Relaxed structures: SnPbGe2

A uniaxial stress strained SnPbGe2 along [0001]. Positive strain is tensile. Indices refer to the conventional cell of the ordered crystal (R3m). On the cubic axes of the simpler crystal in which Pb and Sn aren't told apart, [0001] is of the type <111>. The atoms and the rest of the lattice relaxed, so that the only stress is the imposed one.

SnPbGe2 (R3m), -0.5% uniaxial strain along [0001], relaxed in PBE (GPAW):
{"group": "R3m", "cell": {"a": 4.471, "c": 21.771}, "sites": [["Ge", "3a", 0, 0, 0.3727], ["Ge", "3a", 0, 0, 0.8769], ["Pb", "3a", 0, 0, 0.5], ["Sn", "3a", 0, 0, 0.0003]]}

SnPbGe2 (R3m), +0.5% uniaxial strain along [0001], relaxed in PBE (GPAW):
{"group": "R3m", "cell": {"a": 4.462, "c": 21.99}, "sites": [["Ge", "3a", 0, 0, 0.373], ["Ge", "3a", 0, 0, 0.8773], ["Pb", "3a", 0, 0, 0.4997], ["Sn", "3a", 0, 0, 0.9999]]}

SnPbGe2 (R3m), +1% uniaxial strain along [0001], relaxed in PBE (GPAW):
{"group": "R3m", "cell": {"a": 4.457, "c": 22.099}, "sites": [["Ge", "3a", 0, 0, 0.1225], ["Ge", "3a", 0, 0, 0.6268], ["Pb", "3a", 0, 0, 0.5005], ["Sn", "3a", 0, 0, 0.0002]]}

SnPbGe2 (R3m), +1% uniaxial strain along [0001], other dimensions held, relaxed in PBE (GPAW):
{"group": "R3m", "cell": {"a": 4.466, "c": 22.099}, "sites": [["Ge", "3a", 0, 0, 0.1225], ["Ge", "3a", 0, 0, 0.6269], ["Pb", "3a", 0, 0, 0.5004], ["Sn", "3a", 0, 0, 0.0002]]}
